Relaxed structures: ZnO

In ZnO, one O atom in 18 was replaced by N or F. All runs used one cell of 36 atoms, in which the atoms and the lattice relaxed.

N substituting for O in ZnO (P63mc), 1 in 18, spin-polarized, relaxed in PBEsol (Quantum ESPRESSO):
{"group": "R3m", "cell": {"a": 9.672, "c": 15.705}, "sites": [["N", "3a", 0, 0, 0.404], ["O", "3a", 0, 0, 0.0698], ["O", "3a", 0, 0, 0.7374], ["O", "9b", 0.1094, 0.5547, 0.2385], ["O", "9b", 0.1105, 0.5553, 0.571], ["O", "9b", 0.1109, 0.2217, 0.2356], ["O", "18c", 0.0014, 0.3341, 0.4044], ["Zn", "3a", 0, 0, 0.2817], ["Zn", "3a", 0, 0, 0.6109], ["Zn", "3a", 0, 0, 0.9442], ["Zn", "9b", 0.1084, 0.2169, 0.4451], ["Zn", "9b", 0.1109, 0.5554, 0.7771], ["Zn", "9b", 0.111, 0.2219, 0.7786], ["Zn", "18c", 0.0009, 0.3323, 0.2783]]}

F substituting for O in ZnO (P63mc), 1 in 18, relaxed in PBEsol (Quantum ESPRESSO):
{"group": "R3m", "cell": {"a": 9.74, "c": 15.763}, "sites": [["F", "3a", 0, 0, 0.0709], ["O", "3a", 0, 0, 0.4041], ["O", "3a", 0, 0, 0.7384], ["O", "9b", 0.1097, 0.5549, 0.5715], ["O", "9b", 0.1108, 0.2216, 0.2379], ["O", "9b", 0.1109, 0.2218, 0.5705], ["O", "18c", 0.0004, 0.3327, 0.7372], ["Zn", "3a", 0, 0, 0.2786], ["Zn", "3a", 0, 0, 0.6119], ["Zn", "3a", 0, 0, 0.9322], ["Zn", "9b", 0.0906, 0.5453, 0.782], ["Zn", "9b", 0.1109, 0.2218, 0.4448], ["Zn", "9b", 0.1111, 0.5555, 0.4447], ["Zn", "18c", 0.0006, 0.3326, 0.6115]]}
